Fe4PdNi7 (Cmmm)

Fe4PdNi7 was derived from Co5Ni7 (Cmmm) by replacing Co by Fe, then replacing 20% of the Fe by Pd in an ordered pattern.

Method
The geometry is from PBEsol (420 eV cutoff) under symmetry constraints. Single-point runs followed with the hybrid HSE06. Values from the machine-learned potential PET-OMat-S and r2SCAN follow a separate relaxation.

Computing times, on virtual CPUs of a shared AMD EPYC server
Method | k-points | One run
PBEsol | 7×7×10 | 1.9 min on 2 CPUs
r2SCAN | 7×7×10 | 83 s on 2 CPUs
HSE06 | 7×7×10 | 2.5 min on 16 CPUs
PET-OMat-S | n/a | under 1 s on 1 CPU
PBEsol+DMFT (w2dynamics) | 10×8×8 | not given
One run is the wall time to compute the 12-atom cell from scratch, at fixed geometry with those k-points, plus any analysis of its bands, orbitals and charges, which differs between methods. DMFT's k-points and times are for primitive cells, which can have fewer atoms, and one run covers its bands and all the iterations of its loop.

HSE06 tends to make a metal's bands too wide and its moments too large, so a GGA is often nearer to measurement. The density of states is a broadened average over interpolated bands, and can be 20% or more from the value at the Fermi level itself. The spins were started parallel, and another order may lie lower.

Structure
The crystal is orthorhombic (Cmmm). Its primitive cell in fractional coordinates:
a, b, c = 7.95, 7.95, 3.517 Å; α, β, γ = 90°, 90°, 143.39°
Pd 0 0 0
Fe 0 0.5 0.5
Fe 0.5 0 0.5
Fe 0.8315 0.1685 0
Fe 0.1685 0.8315 0
Ni 0.5 0.5 0
Ni 0.666 0.334 0
Ni 0.334 0.666 0
Ni 0.169 0.3429 0.5
Ni 0.831 0.6571 0.5
Ni 0.3429 0.169 0.5
Ni 0.6571 0.831 0.5

Properties
Formation energy (eV/atom): PBEsol gives −0.002, PET-OMat-S gives −0.015, r2SCAN gives −0.029
Spin moment per atom (μB): PBEsol gives 1.24, HSE06 gives 1.50, r2SCAN gives 1.42
Volume per atom (Å³): PBEsol gives 11.05, PET-OMat-S gives 11.49, r2SCAN gives 11.41
Bulk modulus (GPa): PET-OMat-S gives 164
Density of states within 0.4 eV of E_F (states/eV per atom): PBEsol gives 1.17, HSE06 gives 0.29, r2SCAN gives 0.84

It has no band gap in PBEsol, and the states at the Fermi level are mainly Ni d and Fe d. It has none in HSE06 either. Dynamical mean-field theory (PBEsol+DMFT in w2dynamics; U = 6.6 eV and J = 0.82 eV on Fe d; U = 8.5 eV and J = 0.93 eV on Ni d; U = 5.1 eV and J = 0.7 eV on Pd d) describes the paramagnet at 600 K. Such results depend on U and J. The paramagnet is a bad metal, in which d electrons of Fe scatter too strongly to form quasiparticles, so it has no mass enhancement. It has unscreened d moments of up to 2.2 μB.

Stability
At 0 K, PBEsol finds no imaginary vibration at the zone centre.